Relaxed structures: Nb6Mo5Pt

Films of Nb6Mo5Pt with (001) faces were cut to different thicknesses. Each has the bulk's composition, and bare surfaces. Indices refer to the conventional cell of the ordered crystal (Immm). On the cubic axes of the simpler crystal in which Mo and Pt aren't told apart, (001) is of the type {110}. The in-plane lattice was held at the bulk's, and all atoms relaxed.

Nb6Mo5Pt (Immm), relaxed in r2SCAN+D3(BJ):
{"group": "Immm", "cell": {"a": 4.527, "b": 6.401, "c": 13.587}, "sites": [["Mo", "2b", 0, 0.5, 0.5], ["Mo", "4i", 0, 0, 0.1674], ["Mo", "4j", 0, 0.5, 0.1629], ["Nb", "4g", 0, 0.2418, 0], ["Nb", "8l", 0, 0.2537, 0.3309], ["Pt", "2c", 0, 0, 0.5]]}

The (001) surface of Nb6Mo5Pt (Immm), 6.8 Å film, relaxed in r2SCAN:
12
Lattice="6.433 0 0 0 4.5495 0 0 0 17.5806" pbc="T T F"
Nb 1.642 0 6.545
Nb 4.791 0 6.545
Mo 0 2.275 6.637
Mo 3.216 2.275 6.571
Pt 0 0 8.79
Mo 3.216 0 8.79
Nb 1.634 2.275 8.79
Nb 4.799 2.275 8.79
Mo 0 2.275 10.943
Nb 1.642 0 11.035
Nb 4.791 0 11.035
Mo 3.216 2.275 11.009

The (001) surface of Nb6Mo5Pt (Immm), 6.8 Å film, relaxed in PBEsol:
12
Lattice="6.3855 0 0 0 4.517 0 0 0 17.5806" pbc="T T F"
Nb 1.631 0 6.564
Nb 4.754 0 6.564
Mo 3.193 2.258 6.589
Mo 0 2.258 6.655
Pt 0 0 8.79
Mo 3.193 0 8.79
Nb 1.622 2.258 8.79
Nb 4.763 2.258 8.79
Mo 0 2.258 10.925
Nb 1.631 0 11.016
Nb 4.754 0 11.016
Mo 3.193 2.258 10.992

The (001) surface of Nb6Mo5Pt (Immm), 13.5 Å film, relaxed in r2SCAN:
24
Lattice="6.433 0 0 0 4.5495 0 0 0 24.3537" pbc="T T F"
Nb 1.638 0 6.522
Nb 4.795 0 6.522
Mo 3.216 2.275 6.539
Mo 0 2.275 6.665
Mo 3.216 0 8.747
Pt 0 0 8.791
Nb 1.651 2.275 8.754
Nb 4.782 2.275 8.754
Mo 0 2.275 11
Mo 3.216 2.275 11.044
Nb 1.632 0 11.081
Nb 4.801 0 11.081
Mo 0 0 13.309
Nb 1.584 2.275 13.272
Nb 4.849 2.275 13.272
Mo 3.216 0 13.354
Nb 1.565 0 15.6
Nb 4.868 0 15.6
Mo 0 2.275 15.607
Pt 3.216 2.275 15.562
Mo 3.216 0 17.689
Mo 0 0 17.814
Nb 1.578 2.275 17.832
Nb 4.855 2.275 17.832

The (001) surface of Nb6Mo5Pt (Immm), 13.5 Å film, relaxed in PBEsol:
24
Lattice="6.3855 0 0 0 4.517 0 0 0 24.3537" pbc="T T F"
Nb 1.628 0 6.563
Nb 4.757 0 6.563
Mo 3.193 2.258 6.582
Mo 0 2.258 6.706
Pt 0 0 8.821
Mo 3.193 0 8.774
Nb 1.639 2.258 8.781
Nb 4.746 2.258 8.781
Mo 0 2.258 11.007
Nb 1.62 0 11.087
Nb 4.765 0 11.087
Mo 3.193 2.258 11.055
Mo 0 0 13.298
Mo 3.193 0 13.347
Nb 1.573 2.258 13.266
Nb 4.813 2.258 13.266
Pt 3.193 2.258 15.533
Nb 1.554 0 15.572
Nb 4.832 0 15.572
Mo 0 2.258 15.58
Mo 3.193 0 17.648
Mo 0 0 17.772
Nb 1.565 2.258 17.791
Nb 4.821 2.258 17.791

The (001) surface of Nb6Mo5Pt (Immm), 20.3 Å film, relaxed in r2SCAN:
36
Lattice="6.433 0 0 0 4.5495 0 0 0 31.1267" pbc="T T F"
Nb 1.638 0 6.49
Nb 4.795 0 6.49
Mo 3.216 2.275 6.502
Mo 0 2.275 6.631
Mo 3.216 0 8.717
Nb 1.654 2.275 8.733
Nb 4.779 2.275 8.733
Pt 0 0 8.755
Mo 0 2.275 10.969
Mo 3.216 2.275 11.01
Nb 1.633 0 11.052
Nb 4.8 0 11.052
Mo 0 0 13.274
Mo 3.216 0 13.336
Nb 1.585 2.275 13.254
Nb 4.848 2.275 13.254
Nb 1.555 0 15.563
Nb 4.878 0 15.563
Mo 0 2.275 15.563
Pt 3.216 2.275 15.563
Mo 3.216 0 17.791
Mo 0 0 17.853
Nb 1.585 2.275 17.873
Nb 4.848 2.275 17.873
Nb 1.633 0 20.075
Nb 4.8 0 20.075
Mo 3.216 2.275 20.116
Mo 0 2.275 20.157
Pt 0 0 22.372
Mo 3.216 0 22.41
Nb 1.654 2.275 22.393
Nb 4.779 2.275 22.393
Mo 0 2.275 24.495
Nb 1.638 0 24.636
Nb 4.795 0 24.636
Mo 3.216 2.275 24.624

The (001) surface of Nb6Mo5Pt (Immm), 20.3 Å film, relaxed in PBEsol:
36
Lattice="6.3855 0 0 0 4.517 0 0 0 31.1267" pbc="T T F"
Nb 1.629 0 6.559
Nb 4.757 0 6.559
Mo 3.193 2.258 6.573
Mo 0 2.258 6.703
Pt 0 0 8.811
Mo 3.193 0 8.773
Nb 1.642 2.258 8.787
Nb 4.743 2.258 8.787
Mo 0 2.258 11.007
Mo 3.193 2.258 11.048
Nb 1.621 0 11.085
Nb 4.764 0 11.085
Mo 0 0 13.291
Nb 1.574 2.258 13.273
Nb 4.811 2.258 13.273
Mo 3.193 0 13.356
Nb 1.544 0 15.563
Nb 4.842 0 15.563
Mo 0 2.258 15.563
Pt 3.193 2.258 15.563
Mo 0 0 17.836
Mo 3.193 0 17.771
Nb 1.574 2.258 17.854
Nb 4.811 2.258 17.854
Nb 1.621 0 20.042
Nb 4.764 0 20.042
Mo 0 2.258 20.12
Mo 3.193 2.258 20.079
Pt 0 0 22.315
Nb 1.642 2.258 22.34
Nb 4.743 2.258 22.34
Mo 3.193 0 22.354
Mo 0 2.258 24.423
Nb 1.629 0 24.567
Nb 4.757 0 24.567
Mo 3.193 2.258 24.554

The (001) surface of Nb6Mo5Pt (Immm), 20.3 Å film, relaxed in r2SCAN+D3(BJ):
36
Lattice="6.4011 0 0 0 4.5272 0 0 0 31.1267" pbc="T T F"
Nb 1.629 0 6.514
Nb 4.773 0 6.514
Mo 3.201 2.264 6.527
Mo 0 2.264 6.658
Mo 3.201 0 8.745
Pt 0 0 8.782
Nb 1.646 2.264 8.763
Nb 4.755 2.264 8.763
Mo 0 2.264 10.989
Mo 3.201 2.264 11.031
Nb 1.625 0 11.072
Nb 4.776 0 11.072
Mo 0 0 13.284
Mo 3.201 0 13.348
Nb 1.577 2.264 13.264
Nb 4.824 2.264 13.264
Nb 1.548 0 15.563
Nb 4.853 0 15.563
Mo 0 2.264 15.563
Pt 3.201 2.264 15.563
Mo 0 0 17.843
Mo 3.201 0 17.779
Nb 1.577 2.264 17.862
Nb 4.824 2.264 17.862
Nb 1.625 0 20.055
Nb 4.776 0 20.055
Mo 0 2.264 20.138
Mo 3.201 2.264 20.095
Pt 0 0 22.344
Mo 3.201 0 22.382
Nb 1.646 2.264 22.363
Nb 4.755 2.264 22.363
Mo 0 2.264 24.469
Nb 1.629 0 24.613
Nb 4.773 0 24.613
Mo 3.201 2.264 24.599
